Monoclinic Pd2AuAgCu2Sn2 from first principles

This crystal was derived from Pd3AgCu2Sn2 (Pm; itself made from Cu3Sn by substitution) by replacing 33.3% of the Pd by Au in an ordered pattern.

Method
GPAW relaxed the cell in PBE, with GPAW's PBE PAW data sets, plane waves to 550 eV, Gaussian smearing of 0.1 eV. A copy was also relaxed with the machine-learned potential PET-OMAD-S and TPSS (VASP).

Computing times, on virtual CPUs of a shared server
Method | k-points | One run
PBE (GPAW) | 8×9×7 | 2.8 min on 8 CPUs
TPSS (VASP) | 8×9×7 | not given
PET-OMAD-S | n/a | under 1 s on 1 CPU
One run is the wall time to compute the 8-atom cell from scratch, at fixed geometry with those k-points, plus any analysis of its bands, orbitals and charges, which differs between methods.

The density of states is a broadened average over interpolated bands, and can be 20% or more from the value at the Fermi level itself.

Structure
data_Pd2AuAgCu2Sn2
_symmetry_space_group_name_H-M 'Pm'
_symmetry_Int_Tables_number 6
_cell_length_a 5.149
_cell_length_b 4.588
_cell_length_c 5.74
_cell_angle_alpha 90
_cell_angle_beta 90.89
_cell_angle_gamma 90
loop_
_atom_site_label
_atom_site_fract_x
_atom_site_fract_y
_atom_site_fract_z
Cu1 0.6898 0.5 0.9914
Cu2 0.1332 0.5 0.2664
Au1 0.8415 0 0.2366
Pd1 0.1829 0.5 0.779
Pd2 0.3311 0 0.4868
Ag1 0.8461 0 0.7386
Sn1 0.635 0.5 0.4986
Sn2 0.3402 0 0.0024

Stability
At 0 K, PET-OMAD-S finds no imaginary vibration in a supercell of 64 atoms. Its PBE energy of mixing from Pd3AgCu2Sn2 and Au3AgCu2Sn2 in the Pm structure is +5 meV/atom.

Properties
Property | PBE | PET-OMAD-S | TPSS
Formation energy (eV/atom) | −0.178 | −0.200 | n/a
Volume per atom (Å³) | 16.95 | 16.00 | 16.29
Bulk modulus (GPa) | n/a | 116 | n/a
Density of states within 0.4 eV of E_F (states/eV per atom) | 0.37 | n/a | 0.35

It has no band gap in PBE.